Relaxed structures: Li2SnWO6

In Li2SnWO6, one Li atom in 8 (site 1 of 2) was replaced by Cd or Hg. All runs used one cell of 40 atoms, in which the atoms and the lattice relaxed.

Li2SnWO6 (R3), relaxed in r2SCAN (VASP):
{"group": "R3", "cell": {"a": 5.129, "c": 13.704}, "sites": [["Li", "3a", 0, 0, 0.221], ["Li", "3a", 0, 0, 0.7172], ["O", "9b", 0.0205, 0.3083, 0.5938], ["O", "9b", 0.0405, 0.7036, 0.0987], ["Sn", "3a", 0, 0, 0.0029], ["W", "3a", 0, 0, 0.5051]]}

Cd substituting for Li (site 1 of 2) in Li2SnWO6 (R3), 1 in 8, relaxed in r2SCAN (VASP):
{"group": "R3", "cell": {"a": 10.4, "c": 13.773}, "sites": [["Cd", "3a", 0, 0, 0.2644], ["Li", "3a", 0, 0, 0.7863], ["Li", "9b", 0.1622, 0.3347, 0.1101], ["Li", "9b", 0.1636, 0.3352, 0.6156], ["O", "9b", 0.0033, 0.2041, 0.2325], ["O", "9b", 0.0126, 0.8268, 0.7402], ["O", "9b", 0.0132, 0.857, 0.4046], ["O", "9b", 0.0143, 0.3187, 0.7376], ["O", "9b", 0.0187, 0.1655, 0.9028], ["O", "9b", 0.0226, 0.6742, 0.9053], ["O", "9b", 0.1615, 0.0172, 0.5671], ["O", "9b", 0.1779, 0.1548, 0.0796], ["Sn", "3a", 0, 0, 0.0005], ["Sn", "9b", 0.1688, 0.8296, 0.3304], ["W", "3a", 0, 0, 0.4952], ["W", "9b", 0.0083, 0.5057, 0.4941]]}

Cd substituting for Li (site 1 of 2) in Li2SnWO6 (R3), 1 in 8, relaxed in PBEsol (VASP):
{"group": "R3", "cell": {"a": 10.417, "c": 13.766}, "sites": [["Cd", "3a", 0, 0, 0.2661], ["Li", "3a", 0, 0, 0.7851], ["Li", "9b", 0.0001, 0.4953, 0.7751], ["Li", "9b", 0.1641, 0.3353, 0.6139], ["O", "9b", 0.003, 0.2027, 0.2324], ["O", "9b", 0.0127, 0.8267, 0.7407], ["O", "9b", 0.0127, 0.8568, 0.4056], ["O", "9b", 0.0143, 0.319, 0.7383], ["O", "9b", 0.0192, 0.1666, 0.9029], ["O", "9b", 0.0232, 0.675, 0.9055], ["O", "9b", 0.1609, 0.0166, 0.5677], ["O", "9b", 0.1782, 0.6902, 0.7461], ["Sn", "3a", 0, 0, 0.0004], ["Sn", "9b", 0.1687, 0.8299, 0.3306], ["W", "3a", 0, 0, 0.4956], ["W", "9b", 0.0078, 0.5056, 0.4939]]}

Hg substituting for Li (site 1 of 2) in Li2SnWO6 (R3), 1 in 8, relaxed in r2SCAN (VASP):
{"group": "R3", "cell": {"a": 10.429, "c": 13.772}, "sites": [["Hg", "3a", 0, 0, 0.2506], ["Li", "3a", 0, 0, 0.7876], ["Li", "9b", 0.1622, 0.3354, 0.1103], ["Li", "9b", 0.1623, 0.3348, 0.6115], ["O", "9b", 0.0026, 0.2098, 0.2333], ["O", "9b", 0.0103, 0.8266, 0.7416], ["O", "9b", 0.0142, 0.317, 0.7378], ["O", "9b", 0.0162, 0.8571, 0.4082], ["O", "9b", 0.0191, 0.164, 0.9033], ["O", "9b", 0.0246, 0.6749, 0.9062], ["O", "9b", 0.1619, 0.0198, 0.5681], ["O", "9b", 0.1785, 0.691, 0.7462], ["Sn", "3a", 0, 0, 0.001], ["Sn", "9b", 0.168, 0.8292, 0.3307], ["W", "3a", 0, 0, 0.4945], ["W", "9b", 0.0102, 0.5069, 0.4935]]}

Hg substituting for Li (site 1 of 2) in Li2SnWO6 (R3), 1 in 8, relaxed in PBEsol (VASP):
{"group": "R3", "cell": {"a": 10.444, "c": 13.756}, "sites": [["Hg", "3a", 0, 0, 0.2514], ["Li", "3a", 0, 0, 0.7871], ["Li", "9b", 0.1615, 0.3347, 0.1077], ["Li", "9b", 0.1618, 0.3348, 0.6124], ["O", "9b", 0.0024, 0.2086, 0.2332], ["O", "9b", 0.0102, 0.8267, 0.7421], ["O", "9b", 0.0149, 0.3173, 0.7377], ["O", "9b", 0.0157, 0.8571, 0.4083], ["O", "9b", 0.0193, 0.165, 0.9033], ["O", "9b", 0.0247, 0.6758, 0.9069], ["O", "9b", 0.1616, 0.0195, 0.5681], ["O", "9b", 0.1773, 0.691, 0.7461], ["Sn", "3a", 0, 0, 0.0013], ["Sn", "9b", 0.1679, 0.8294, 0.3308], ["W", "3a", 0, 0, 0.4945], ["W", "9b", 0.01, 0.5073, 0.4937]]}
